Relaxed structures: La2W2O9

In La2W2O9, one W atom in 4 (5-fold site) was replaced by Sc or Ag. All runs used one cell of 26 atoms, in which the atoms and the lattice relaxed.

La2W2O9 (P-1), relaxed in r2SCAN+rVV10:
{"group": "P-1", "cell": {"a": 7.032, "b": 7.227, "c": 7.274, "alpha": 70.21, "beta": 83.57, "gamma": 85.3}, "sites": [["La", "2i", 0.1251, 0.4183, 0.2697], ["La", "2i", 0.3427, 0.8484, 0.7421], ["O", "2i", 0.0083, 0.0956, 0.224], ["O", "2i", 0.1537, 0.3491, 0.6501], ["O", "2i", 0.1558, 0.7436, 0.4947], ["O", "2i", 0.1822, 0.525, 0.9045], ["O", "2i", 0.2269, 0.8088, 0.0936], ["O", "2i", 0.3102, 0.0915, 0.4161], ["O", "2i", 0.3597, 0.1906, 0.0522], ["O", "2i", 0.4793, 0.4621, 0.2943], ["O", "2i", 0.4902, 0.1565, 0.7166], ["W", "2i", 0.2199, 0.9372, 0.272], ["W", "2i", 0.3439, 0.3526, 0.7957]]}

Sc substituting for W (5-fold site) in La2W2O9 (P-1), 1 in 4, spin-polarized, relaxed in HSE06:
26
Lattice="-7.0257 -0.031 -0.1272 -0.9404 -2.5786 -6.8551 -0.6263 -7.5238 -0.0937" pbc="T T T"
O -5.804 -8.865 -6.662
O -2.399 -6.272 -6.268
O -6.381 -3.835 -6.279
O -8.319 -9.075 -5.527
W -3.388 -4.725 -5.507
La -3.621 -8.31 -5.279
La -7.252 -6.192 -5.146
W -6.198 -2.44 -5.143
O -4.152 -3.126 -4.956
O -4.628 -5.857 -4.866
O -1.933 -4.41 -4.497
O -5.998 -8.363 -4.401
O -2.04 -6.975 -3.543
O -6.452 -3.238 -3.533
O -2.673 -1.709 -2.958
O -6.94 -5.471 -2.757
W -2.462 -7.741 -1.998
O -4.399 -7.232 -1.977
La -1.518 -3.562 -1.91
La -4.96 -1.81 -1.877
Sc -5.16 -5.417 -1.671
O -3.879 -3.963 -1.724
O -0.393 -1.292 -1.626
O -2.169 -6.421 -0.808
O -5.934 -3.799 -0.668
O -2.649 -1.636 -0.409

Sc substituting for W (5-fold site) in La2W2O9 (P-1), 1 in 4, spin-polarized, relaxed in PBEsol:
26
Lattice="-6.9963 -0.0079 -0.1183 -0.9208 -2.5366 -6.7804 -0.5995 -7.4448 -0.0783" pbc="T T T"
O -5.759 -8.711 -6.581
O -2.382 -6.214 -6.191
O -6.354 -3.801 -6.19
O -8.261 -8.878 -5.462
W -3.344 -4.657 -5.423
La -3.611 -8.18 -5.209
La -7.181 -6.135 -5.063
W -6.147 -2.329 -5.145
O -4.125 -3.054 -4.884
O -4.59 -5.807 -4.784
O -1.876 -4.325 -4.43
O -5.941 -8.252 -4.205
O -2.023 -6.871 -3.502
O -6.413 -3.139 -3.474
O -2.66 -1.677 -2.934
O -6.856 -5.342 -2.798
W -2.394 -7.662 -1.942
O -4.347 -7.158 -1.899
La -1.419 -3.607 -1.884
O -3.808 -3.944 -1.787
La -4.919 -1.842 -1.834
Sc -5.191 -5.318 -1.648
O -0.347 -1.29 -1.6
O -2.113 -6.315 -0.76
O -6.026 -3.744 -0.662
O -2.627 -1.609 -0.408

Sc substituting for W (5-fold site) in La2W2O9 (P-1), 1 in 4, spin-polarized, relaxed in r2SCAN:
26
Lattice="-7.0456 -0.0074 -0.1239 -0.9314 -2.5656 -6.8433 -0.603 -7.489 -0.0948" pbc="T T T"
O -5.793 -8.807 -6.657
O -2.389 -6.24 -6.256
O -6.385 -3.82 -6.269
O -8.313 -8.99 -5.529
W -3.372 -4.681 -5.485
La -3.616 -8.254 -5.281
W -6.21 -2.397 -5.152
La -7.23 -6.149 -5.138
O -4.161 -3.094 -4.919
O -4.617 -5.831 -4.849
O -1.907 -4.355 -4.483
O -5.991 -8.311 -4.335
O -2.026 -6.924 -3.555
O -6.467 -3.22 -3.53
O -2.666 -1.689 -2.951
O -6.947 -5.45 -2.765
W -2.412 -7.696 -1.996
O -4.37 -7.184 -1.961
La -1.487 -3.605 -1.9
La -4.964 -1.807 -1.879
Sc -5.2 -5.381 -1.655
O -3.873 -3.952 -1.731
O -0.361 -1.271 -1.621
O -2.128 -6.337 -0.827
O -6.021 -3.767 -0.681
O -2.638 -1.593 -0.399

Sc substituting for W (5-fold site) in La2W2O9 (P-1), 1 in 4, spin-polarized, relaxed in r2SCAN+rVV10:
26
Lattice="-7.0286 -0.0003 -0.1211 -0.9247 -2.5562 -6.7939 -0.5939 -7.4487 -0.0996" pbc="T T T"
O -5.771 -8.774 -6.636
O -2.387 -6.2 -6.205
O -6.356 -3.822 -6.226
O -8.296 -8.952 -5.51
W -3.357 -4.646 -5.427
La -3.605 -8.201 -5.251
La -7.197 -6.108 -5.113
W -6.197 -2.386 -5.119
O -4.152 -3.063 -4.856
O -4.599 -5.792 -4.77
O -1.888 -4.312 -4.44
O -5.985 -8.257 -4.31
O -2.011 -6.891 -3.555
O -6.447 -3.219 -3.499
O -2.642 -1.689 -2.931
O -6.951 -5.446 -2.742
W -2.385 -7.652 -1.987
O -4.341 -7.143 -1.971
La -1.47 -3.601 -1.879
La -4.944 -1.796 -1.869
Sc -5.186 -5.353 -1.678
O -3.855 -3.924 -1.702
O -0.343 -1.259 -1.595
O -2.108 -6.268 -0.841
O -6.01 -3.755 -0.693
O -2.631 -1.558 -0.386

Ag substituting for W (5-fold site) in La2W2O9 (P-1), 1 in 4, spin-polarized, relaxed in HSE06 (doubtful: the cells may differ in a second way, such as a distortion that only some of them made, so their differences needn't come from the stated change):
26
Lattice="-7.1056 -0.0732 -0.1495 -0.9852 -2.4998 -6.9275 -0.6771 -7.3389 -0.0718" pbc="T T T"
O -6.55 -3.855 -6.417
O -2.506 -6.15 -6.289
O -5.922 -8.086 -5.903
O -8.308 -8.755 -5.689
W -3.464 -4.65 -5.629
La -7.401 -6.117 -5.362
W -6.252 -2.507 -5.285
La -3.546 -8.166 -5.246
O -4.332 -2.955 -5.132
O -4.737 -5.681 -4.949
O -2.041 -4.187 -4.64
O -6.078 -8.064 -4.449
O -6.633 -3.202 -3.717
O -2.117 -6.754 -3.561
O -2.706 -1.729 -2.969
O -7.026 -5.686 -2.729
W -2.551 -7.541 -2.015
O -4.485 -7.036 -2.042
La -1.505 -3.64 -1.9
La -4.976 -1.924 -1.884
Ag -5.332 -5.223 -1.745
O -0.431 -1.277 -1.69
O -3.804 -4.015 -1.584
O -6.311 -3.728 -0.94
O -2.24 -6.311 -0.741
O -2.73 -1.617 -0.428

Ag substituting for W (5-fold site) in La2W2O9 (P-1), 1 in 4, spin-polarized, relaxed in PBEsol (doubtful: the cells may differ in a second way, such as a distortion that only some of them made, so their differences needn't come from the stated change):
26
Lattice="-7.0698 -0.0598 -0.1235 -0.9533 -2.4266 -6.8153 -0.6614 -7.288 -0.0105" pbc="T T T"
O -6.47 -3.792 -6.308
O -2.459 -6.045 -6.151
O -5.878 -7.958 -5.799
O -8.283 -8.628 -5.542
W -3.415 -4.535 -5.478
La -7.319 -5.98 -5.178
W -6.222 -2.404 -5.191
La -3.532 -7.993 -5.069
O -4.28 -2.86 -4.972
O -4.685 -5.594 -4.793
O -1.968 -4.096 -4.487
O -6.019 -7.917 -4.319
O -6.591 -3.083 -3.596
O -2.05 -6.666 -3.432
O -2.635 -1.725 -2.901
O -7.006 -5.647 -2.651
O -4.464 -7.002 -2.054
W -2.484 -7.507 -1.892
La -4.938 -1.927 -1.856
La -1.438 -3.689 -1.844
Ag -5.33 -5.22 -1.74
O -3.773 -4.038 -1.601
O -0.352 -1.24 -1.593
O -6.28 -3.697 -0.88
O -2.302 -6.24 -0.608
O -2.725 -1.584 -0.405

Ag substituting for W (5-fold site) in La2W2O9 (P-1), 1 in 4, spin-polarized, relaxed in r2SCAN (doubtful: the cells may differ in a second way, such as a distortion that only some of them made, so their differences needn't come from the stated change):
26
Lattice="-7.1246 -0.0615 -0.1366 -0.9725 -2.4693 -6.8793 -0.6674 -7.3279 -0.0431" pbc="T T T"
O -6.539 -3.821 -6.385
O -2.499 -6.101 -6.22
O -5.928 -8.042 -5.878
O -8.333 -8.707 -5.625
W -3.458 -4.592 -5.553
La -7.385 -6.049 -5.287
La -3.555 -8.094 -5.165
W -6.277 -2.461 -5.247
O -4.342 -2.917 -5.036
O -4.734 -5.646 -4.874
O -2.017 -4.129 -4.571
O -6.08 -8.009 -4.393
O -6.659 -3.164 -3.67
O -2.077 -6.707 -3.496
O -2.664 -1.725 -2.934
O -7.031 -5.705 -2.68
O -4.48 -7.038 -2.063
W -2.512 -7.532 -1.958
La -1.485 -3.692 -1.876
La -4.987 -1.927 -1.893
Ag -5.352 -5.249 -1.721
O -3.812 -4.027 -1.611
O -0.386 -1.25 -1.639
O -6.334 -3.723 -0.905
O -2.276 -6.268 -0.683
O -2.736 -1.588 -0.405

Ag substituting for W (5-fold site) in La2W2O9 (P-1), 1 in 4, spin-polarized, relaxed in r2SCAN+rVV10 (doubtful: the cells may differ in a second way, such as a distortion that only some of them made, so their differences needn't come from the stated change):
26
Lattice="-7.1125 -0.0502 -0.1406 -0.9718 -2.4543 -6.8312 -0.6551 -7.2789 -0.0461" pbc="T T T"
O -6.519 -3.789 -6.371
O -2.491 -6.049 -6.18
O -5.911 -7.979 -5.851
O -8.319 -8.633 -5.604
W -3.45 -4.548 -5.507
La -7.361 -5.986 -5.258
W -6.279 -2.436 -5.223
La -3.548 -8.026 -5.131
O -4.344 -2.886 -4.974
O -4.723 -5.606 -4.827
O -2.004 -4.075 -4.537
O -6.073 -7.943 -4.363
O -6.663 -3.158 -3.654
O -2.061 -6.645 -3.482
O -2.641 -1.722 -2.919
O -7.011 -5.695 -2.659
O -4.453 -6.99 -2.073
W -2.485 -7.482 -1.946
La -1.478 -3.699 -1.865
La -4.974 -1.914 -1.908
Ag -5.339 -5.222 -1.711
O -3.804 -4.005 -1.579
O -0.368 -1.239 -1.623
O -6.326 -3.7 -0.905
O -2.255 -6.205 -0.68
O -2.734 -1.554 -0.403
